Relaxed structures: Ta2O5

Biaxial strain was applied to Ta2O5 in the (010) plane. Positive strain is tensile. The atoms and the rest of the lattice relaxed, so that the only stress is the imposed one.

Ta2O5 (Cmmm), -1.2% biaxial strain in the (010) plane, relaxed in PBEsol (VASP):
{"group": "Cmmm", "cell": {"a": 3.799, "b": 13.118, "c": 3.819}, "sites": [["O", "2a", 0, 0, 0], ["O", "4i", 0, 0.3139, 0], ["O", "4j", 0, 0.1497, 0.5], ["Ta", "4i", 0, 0.1452, 0]]}

Ta2O5 (Cmmm), +1.2% biaxial strain in the (010) plane, relaxed in PBEsol (VASP):
{"group": "Cmmm", "cell": {"a": 3.892, "b": 12.923, "c": 3.912}, "sites": [["O", "2a", 0, 0, 0], ["O", "4i", 0, 0.3158, 0], ["O", "4j", 0, 0.1499, 0.5], ["Ta", "4i", 0, 0.1472, 0]]}

Ta2O5 (Cmmm), +2.4% biaxial strain in the (010) plane, relaxed in PBEsol (VASP):
{"group": "Cmmm", "cell": {"a": 3.938, "b": 12.836, "c": 3.958}, "sites": [["O", "2a", 0, 0, 0], ["O", "4i", 0, 0.3166, 0], ["O", "4j", 0, 0.1503, 0.5], ["Ta", "4i", 0, 0.1481, 0]]}

Ta2O5 (Cmmm), +2.4% biaxial strain in the (010) plane, other dimensions held, relaxed in PBEsol (VASP):
{"group": "Cmmm", "cell": {"a": 3.938, "b": 13.017, "c": 3.958}, "sites": [["O", "2b", 0, 0.5, 0], ["O", "4i", 0, 0.1845, 0], ["O", "4j", 0, 0.3506, 0.5], ["Ta", "4i", 0, 0.3527, 0]]}
